Relaxed structures: Ga3Al3N4Sb2

Hydrostatic pressure was applied to Ga3Al3N4Sb2. The atoms and the lattice relaxed at each pressure.

Ga3Al3N4Sb2 (P3m1), at 2 GPa, relaxed in rev-vdW-DF2 (VASP):
{"group": "P3m1", "cell": {"a": 3.123, "c": 21.668}, "sites": [["Al", "1a", 0, 0, 0.4633], ["Al", "1b", "1/3", "2/3", 0.226], ["Al", "1b", "1/3", "2/3", 0.5799], ["Ga", "1a", 0, 0, 0.106], ["Ga", "1c", "2/3", "1/3", 0.345], ["Ga", "1c", "2/3", "1/3", 0.8444], ["N", "1a", 0, 0, 0.1997], ["N", "1a", 0, 0, 0.5516], ["N", "1b", "1/3", "2/3", 0.3137], ["N", "1c", "2/3", "1/3", 0.4363], ["Sb", "1b", "1/3", "2/3", 0.7067], ["Sb", "1c", "2/3", "1/3", 0.9773]]}

Ga3Al3N4Sb2 (P3m1), at 4 GPa, relaxed in rev-vdW-DF2 (VASP):
{"group": "P3m1", "cell": {"a": 3.108, "c": 21.41}, "sites": [["Al", "1a", 0, 0, 0.4643], ["Al", "1b", "1/3", "2/3", 0.2247], ["Al", "1b", "1/3", "2/3", 0.582], ["Ga", "1a", 0, 0, 0.1038], ["Ga", "1c", "2/3", "1/3", 0.3449], ["Ga", "1c", "2/3", "1/3", 0.8429], ["N", "1a", 0, 0, 0.1981], ["N", "1a", 0, 0, 0.5533], ["N", "1b", "1/3", "2/3", 0.3132], ["N", "1c", "2/3", "1/3", 0.4369], ["Sb", "1b", "1/3", "2/3", 0.7095], ["Sb", "1c", "2/3", "1/3", 0.9763]]}

Ga3Al3N4Sb2 (P3m1), at 8 GPa, relaxed in rev-vdW-DF2 (VASP):
{"group": "P3m1", "cell": {"a": 3.092, "c": 20.753}, "sites": [["Al", "1a", 0, 0, 0.4658], ["Al", "1b", "1/3", "2/3", 0.2202], ["Al", "1b", "1/3", "2/3", 0.5863], ["Ga", "1a", 0, 0, 0.0968], ["Ga", "1c", "2/3", "1/3", 0.3434], ["Ga", "1c", "2/3", "1/3", 0.8442], ["N", "1a", 0, 0, 0.1931], ["N", "1a", 0, 0, 0.557], ["N", "1b", "1/3", "2/3", 0.3108], ["N", "1c", "2/3", "1/3", 0.4377], ["Sb", "1b", "1/3", "2/3", 0.7161], ["Sb", "1c", "2/3", "1/3", 0.9786]]}
